Relaxed structures: TaNb3C2

One point defect at a time was put into TaNb3C2: C vacancy (next to 4 Nb and 2 Ta); Nb vacancy (site 1 of 3); Nb-on-Ta antisite. The perfect cell has 24 atoms. Its lattice was held, and the atoms relaxed.

TaNb3C2 (Pmn21), relaxed in r2SCAN+SOC:
{"group": "Pmn2_1", "cell": {"a": 3.086, "b": 10.954, "c": 4.965}, "sites": [["C", "2a", 0, 0.3735, 0.0096], ["C", "2a", 0, 0.8732, 0.4927], ["Nb", "2a", 0, 0.0462, 0.7356], ["Nb", "2a", 0, 0.5464, 0.7647], ["Nb", "2a", 0, 0.7043, 0.2509], ["Ta", "2a", 0, 0.2047, 0.2465]]}

A neutral C vacancy (next to 4 Nb and 2 Ta) in TaNb3C2 (Pmn21), 24-atom cell, relaxed in r2SCAN:
23
Lattice="-3.0873 0 -4.9663 3.0873 0 -4.9663 0 -10.953 0" pbc="T T T"
Nb -0.002 -4.97 -8.766
Nb -0.019 -10.459 -8.601
C -0.001 -1.378 -7.395
Ta 0.031 -8.7 -6.251
Nb -1.544 -6.005 -6.286
Nb 1.544 -5.977 -6.287
Nb -0.003 -3.239 -6.206
Nb -1.544 -0.505 -6.108
Nb 1.544 -0.505 -6.1
C -0.01 -6.874 -5.028
C 1.544 -9.568 -4.942
Nb 1.544 -7.731 -3.775
Nb 0.002 -4.97 -3.8
Nb -1.544 -7.677 -3.687
Ta -1.544 -2.235 -3.695
Ta 1.544 -2.237 -3.69
Nb 0.019 -10.459 -3.635
C -1.544 -4.087 -2.525
C 1.544 -4.095 -2.532
C 0.001 -1.378 -2.429
Ta -0.031 -8.7 -1.285
Nb 0.003 -3.239 -1.24
C 0.01 -6.874 -0.062

A neutral C vacancy (next to 4 Nb and 2 Ta) in TaNb3C2 (Pmn21), 24-atom cell, relaxed in PBEsol:
23
Lattice="-3.0679 0 -4.9405 3.0679 0 -4.9405 0 -10.8613 0" pbc="T T T"
Nb -0.001 -4.936 -8.714
Nb -0.012 -10.373 -8.567
C -0.003 -1.36 -7.36
Ta 0.022 -8.624 -6.217
Nb -1.534 -5.947 -6.244
Nb 1.534 -5.927 -6.25
Nb -0.003 -3.204 -6.179
Nb -1.534 -0.488 -6.083
Nb 1.534 -0.496 -6.078
C -0.009 -6.81 -4.994
C 1.534 -9.493 -4.915
Nb 1.534 -7.671 -3.756
Nb 0.001 -4.936 -3.774
Nb -1.534 -7.631 -3.671
Ta -1.534 -2.224 -3.678
Ta 1.534 -2.224 -3.672
Nb 0.012 -10.373 -3.626
C -1.534 -4.061 -2.506
C 1.534 -4.069 -2.513
C 0.003 -1.36 -2.419
Ta -0.022 -8.624 -1.277
Nb 0.003 -3.204 -1.239
C 0.009 -6.81 -0.054

A neutral C vacancy (next to 4 Nb and 2 Ta) in TaNb3C2 (Pmn21), 24-atom cell, relaxed in r2SCAN+SOC:
23
Lattice="-3.0862 0 -4.9646 3.0862 0 -4.9646 0 -10.9542 0" pbc="T T T"
Nb -0.002 -4.97 -8.763
Nb -0.019 -10.46 -8.599
C -0.001 -1.378 -7.393
Nb -1.543 -6.006 -6.284
Nb 1.543 -5.979 -6.285
Ta 0.031 -8.702 -6.249
Nb -0.003 -3.239 -6.204
Nb -1.543 -0.505 -6.105
Nb 1.543 -0.505 -6.099
C -0.01 -6.875 -5.026
C 1.543 -9.569 -4.94
Nb 1.543 -7.732 -3.774
Nb 0.002 -4.97 -3.799
Nb -1.543 -7.679 -3.687
Ta -1.543 -2.235 -3.694
Ta 1.543 -2.237 -3.689
Nb 0.019 -10.46 -3.634
C -1.543 -4.087 -2.524
C 1.543 -4.096 -2.531
C 0.001 -1.378 -2.429
Ta -0.031 -8.702 -1.284
Nb 0.003 -3.239 -1.239
C 0.01 -6.875 -0.061

A neutral Nb vacancy (site 1 of 3) in TaNb3C2 (Pmn21), 24-atom cell, relaxed in r2SCAN:
23
Lattice="-3.0873 0 -4.9663 3.0873 0 -4.9663 0 -10.953 0" pbc="T T T"
Nb -0.007 -4.982 -8.79
Nb -0.017 -10.445 -8.629
C -0.001 -1.401 -7.422
Nb 0.039 -3.274 -6.258
Ta -0.004 -8.645 -6.169
Nb -1.544 -6.002 -6.224
Nb -1.544 -0.503 -6.149
Nb 1.544 -0.51 -6.142
C -3.063 -6.839 -4.954
C -0.024 -6.839 -4.954
C -1.544 -9.533 -4.918
C 1.544 -9.539 -4.936
Nb 0.007 -4.982 -3.824
Ta -1.544 -2.21 -3.759
Nb 0.017 -10.445 -3.663
Nb 1.544 -7.676 -3.747
Ta 1.544 -2.268 -3.722
Nb -1.544 -7.761 -3.649
C -1.544 -4.155 -2.586
C 1.544 -4.127 -2.504
C 0.001 -1.401 -2.456
Nb -0.039 -3.274 -1.292
Ta 0.004 -8.645 -1.202

A neutral Nb vacancy (site 1 of 3) in TaNb3C2 (Pmn21), 24-atom cell, relaxed in PBEsol:
23
Lattice="-3.0679 0 -4.9405 3.0679 0 -4.9405 0 -10.8613 0" pbc="T T T"
Nb -0.005 -4.946 -8.732
Nb -0.014 -10.36 -8.585
C 0 -1.382 -7.382
Nb -1.534 -5.949 -6.194
Nb 0.037 -3.24 -6.223
Ta -0.008 -8.57 -6.142
Nb -1.534 -0.493 -6.116
Nb 1.534 -0.5 -6.111
C -1.534 -9.457 -4.897
C 1.534 -9.467 -4.913
C -3.057 -6.774 -4.943
C -0.011 -6.774 -4.943
Nb 0.005 -4.946 -3.791
Nb 1.534 -7.624 -3.732
Ta 1.534 -2.258 -3.696
Ta -1.534 -2.203 -3.737
Nb 0.014 -10.36 -3.645
Nb -1.534 -7.685 -3.641
C -1.534 -4.128 -2.556
C 1.534 -4.096 -2.487
C 0 -1.382 -2.441
Nb -0.037 -3.24 -1.282
Ta 0.008 -8.57 -1.201

A neutral Nb vacancy (site 1 of 3) in TaNb3C2 (Pmn21), 24-atom cell, relaxed in r2SCAN+SOC:
23
Lattice="-3.0862 0 -4.9646 3.0862 0 -4.9646 0 -10.9542 0" pbc="T T T"
Nb -0.007 -4.982 -8.788
Nb -0.017 -10.446 -8.626
C -0.001 -1.401 -7.42
Nb 0.038 -3.274 -6.256
Ta -0.004 -8.647 -6.166
Nb -1.543 -6.003 -6.223
Nb -1.543 -0.503 -6.146
Nb 1.543 -0.509 -6.14
C -3.062 -6.84 -4.953
C -0.024 -6.84 -4.953
C -1.543 -9.534 -4.916
C 1.543 -9.54 -4.934
Nb 0.007 -4.982 -3.823
Ta -1.543 -2.21 -3.757
Nb 0.017 -10.446 -3.661
Nb 1.543 -7.677 -3.746
Ta 1.543 -2.268 -3.721
Nb -1.543 -7.762 -3.648
C -1.543 -4.154 -2.585
C 1.543 -4.127 -2.504
C 0.001 -1.401 -2.455
Nb -0.038 -3.274 -1.291
Ta 0.004 -8.647 -1.202

A neutral Nb-on-Ta antisite in TaNb3C2 (Pmn21), 24-atom cell, relaxed in r2SCAN:
24
Lattice="-3.0873 0 -4.9663 3.0873 0 -4.9663 0 -10.953 0" pbc="T T T"
Nb 0 -4.968 -8.764
Nb 0 -10.45 -8.62
C 0 -1.387 -7.41
Nb -1.544 -5.983 -6.282
Nb 1.544 -5.983 -6.282
Nb 0 -8.715 -6.192
Nb 0 -3.238 -6.211
Nb -1.546 -0.508 -6.135
Nb 1.546 -0.508 -6.135
C 0 -6.851 -5.012
C -1.549 -9.57 -4.926
C 1.549 -9.57 -4.926
Nb 0 -4.964 -3.796
Nb 0 -10.446 -3.654
Nb -1.541 -7.713 -3.737
Nb 1.541 -7.713 -3.737
Ta -1.544 -2.242 -3.706
Ta 1.544 -2.242 -3.706
C -1.544 -4.09 -2.53
C 1.544 -4.09 -2.53
C 0 -1.388 -2.446
Ta 0 -8.714 -1.225
Nb 0 -3.239 -1.245
C 0 -6.862 -0.051

A neutral Nb-on-Ta antisite in TaNb3C2 (Pmn21), 24-atom cell, relaxed in PBEsol:
24
Lattice="-3.0679 0 -4.9405 3.0679 0 -4.9405 0 -10.8613 0" pbc="T T T"
Nb 0 -4.931 -8.713
Nb 0 -10.366 -8.579
C 0 -1.368 -7.374
Nb 0 -8.633 -6.157
Nb -1.534 -5.929 -6.244
Nb 1.534 -5.929 -6.244
Nb 0 -3.204 -6.182
Nb -1.536 -0.499 -6.107
Nb 1.536 -0.499 -6.107
C 0 -6.789 -4.981
C -1.538 -9.495 -4.903
C 1.538 -9.495 -4.903
Nb 0 -4.928 -3.772
Nb -1.532 -7.656 -3.72
Nb 1.532 -7.656 -3.72
Ta -1.534 -2.23 -3.689
Ta 1.534 -2.23 -3.689
Nb 0 -10.363 -3.64
C -1.535 -4.063 -2.511
C 1.535 -4.063 -2.511
C 0 -1.37 -2.436
Ta 0 -8.633 -1.221
Nb 0 -3.205 -1.242
C 0 -6.797 -0.044

A neutral Nb-on-Ta antisite in TaNb3C2 (Pmn21), 24-atom cell, relaxed in r2SCAN+SOC:
24
Lattice="-3.0862 0 -4.9646 3.0862 0 -4.9646 0 -10.9542 0" pbc="T T T"
Nb 0 -4.968 -8.761
Nb 0 -10.452 -8.617
C 0 -1.387 -7.408
Nb -1.543 -5.984 -6.28
Nb 1.543 -5.984 -6.28
Nb 0 -8.716 -6.19
Nb 0 -3.238 -6.209
Nb -1.545 -0.509 -6.132
Nb 1.545 -0.509 -6.132
C 0 -6.852 -5.011
C -1.548 -9.571 -4.924
C 1.548 -9.571 -4.924
Nb 0 -4.964 -3.795
Nb 0 -10.447 -3.653
Nb -1.541 -7.714 -3.736
Nb 1.541 -7.714 -3.736
Ta -1.543 -2.242 -3.704
Ta 1.543 -2.242 -3.704
C -1.544 -4.091 -2.529
C 1.544 -4.091 -2.529
C 0 -1.388 -2.446
Ta 0 -8.715 -1.224
Nb 0 -3.24 -1.244
C 0 -6.863 -0.051
